Relaxed structures: MgGeO3

The amount of Li in MgGeO3 was varied, by putting it in place of one Mg atom (site 1 of 2) in cells of 40 and 20 atoms. In each cell the atoms and the lattice relaxed.

MgGeO3 (C2/c), relaxed in PBE (Quantum ESPRESSO):
{"group": "C2/c", "cell": {"a": 9.736, "b": 9.071, "c": 5.234, "beta": 101.19}, "sites": [["Ge", "8f", 0.2003, 0.4053, 0.7889], ["Mg", "4e", 0, 0.0937, 0.75], ["Mg", "4e", 0, 0.27, 0.25], ["O", "8f", 0.1151, 0.0906, 0.1317], ["O", "8f", 0.1167, 0.2573, 0.6179], ["O", "8f", 0.1397, 0.4302, 0.0967]]}

Li substituting for Mg (site 1 of 2) in MgGeO3 (C2/c), 12.5% Li, spin-polarized, relaxed in PBE (Quantum ESPRESSO):
{"group": "C2", "cell": {"a": 12.888, "b": 9.137, "c": 9.681, "beta": 127.33}, "sites": [["Ge", "4c", 0.0219, 0.7797, 0.8223], ["Ge", "4c", 0.0231, 0.2839, 0.3223], ["Ge", "4c", 0.2269, 0.9693, 0.4279], ["Ge", "4c", 0.2291, 0.469, 0.9281], ["Li", "2b", 0, 0.9613, 0.5], ["Mg", "2a", 0, 0.1044, 0], ["Mg", "2a", 0, 0.4688, 0], ["Mg", "2b", 0, 0.608, 0.5], ["Mg", "4c", 0.2465, 0.7861, 0.7469], ["Mg", "4c", 0.2467, 0.1421, 0.7436], ["O", "4c", 0.0596, 0.2846, 0.1741], ["O", "4c", 0.0613, 0.7764, 0.679], ["O", "4c", 0.0616, 0.1361, 0.6758], ["O", "4c", 0.0662, 0.6341, 0.181], ["O", "4c", 0.0722, 0.9449, 0.2113], ["O", "4c", 0.0732, 0.4462, 0.7127], ["O", "4c", 0.1766, 0.3059, 0.5385], ["O", "4c", 0.1769, 0.8059, 0.0403], ["O", "4c", 0.1832, 0.1179, 0.0637], ["O", "4c", 0.1873, 0.6152, 0.5734], ["O", "4c", 0.1913, 0.4667, 0.0752], ["O", "4c", 0.1941, 0.965, 0.5779]]}

Li substituting for Mg (site 1 of 2) in MgGeO3 (C2/c), 25% Li, spin-polarized, relaxed in PBE (Quantum ESPRESSO):
20
Lattice="0.9147 0 -5.1062 -4.8132 -4.6023 -0.0515 -4.8132 4.6023 -0.0515" pbc="T T T"
O -2.708 -0.627 -4.562
O -7.713 0.839 -4.462
O -2.87 2.221 -4.534
Ge -5.998 0.88 -4.149
Mg -4.127 -2.175 -3.881
Mg -4.127 3.791 -3.881
Ge -2.256 0.88 -3.613
O -0.542 0.839 -3.3
O -5.546 -0.627 -3.2
O -5.385 2.221 -3.229
O -8.147 -0.916 -1.993
O -3.115 0.658 -2.01
O -3.484 -2.171 -1.887
Ge -6.449 -0.831 -1.632
Li -4.585 -3.856 -1.328
Mg -4.585 2.134 -1.328
Ge -2.72 -0.831 -1.024
O -5.685 -2.171 -0.769
O -1.022 -0.916 -0.663
O -6.054 0.658 -0.646
